Relaxed structures: Mn2Co3Ni3

Shear strain was applied to Mn2Co3Ni3 between [100] and [001]. The strain is the decrease of the right angle between them, in hundredths of a radian. Indices refer to the conventional cell of the ordered crystal (Pmm2). On the cubic axes of the simpler crystal in which Co and Ni aren't told apart, [001] is of the type <110> and [100] is of the type <100>. Only the atoms relaxed in the strained cells.

Mn2Co3Ni3 (Pmm2), +2.25% shear strain between [100] and [001], spin-polarized, relaxed in PBEsol (VASP):
{"group": "Pm", "cell": {"a": 3.46, "b": 4.902, "c": 4.907, "beta": 91.29}, "sites": [["Co", "1a", 0.0002, 0, 0.5014], ["Co", "2c", 0.5, 0.25, 0.7487], ["Mn", "1a", 0.0001, 0, 0.9916], ["Mn", "1b", 0.9998, 0.5, 0.5083], ["Ni", "1b", 0.9998, 0.5, 0.0017], ["Ni", "2c", 0.5, 0.2494, 0.2498]]}

Mn2Co3Ni3 (Pmm2), +4.5% shear strain between [100] and [001], spin-polarized, relaxed in PBEsol (VASP):
{"group": "Pm", "cell": {"a": 3.461, "b": 4.902, "c": 4.908, "beta": 92.58}, "sites": [["Co", "1a", 0.0005, 0, 0.5015], ["Co", "2c", 0.5001, 0.25, 0.7487], ["Mn", "1a", 0.0002, 0, 0.9916], ["Mn", "1b", 0.9997, 0.5, 0.5083], ["Ni", "1b", 0.9995, 0.5, 0.0017], ["Ni", "2c", 0.5, 0.2494, 0.2498]]}

Mn2Co3Ni3 (Pmm2), +6.75% shear strain between [100] and [001], spin-polarized, relaxed in PBEsol (VASP):
{"group": "Pm", "cell": {"a": 3.462, "b": 4.902, "c": 4.909, "beta": 93.87}, "sites": [["Co", "1a", 0.0007, 0, 0.5016], ["Co", "2c", 0.5001, 0.2499, 0.7486], ["Mn", "1a", 0.0003, 0, 0.9916], ["Mn", "1b", 0.9995, 0.5, 0.5083], ["Ni", "1b", 0.9992, 0.5, 0.0017], ["Ni", "2c", 0.5001, 0.2494, 0.2498]]}
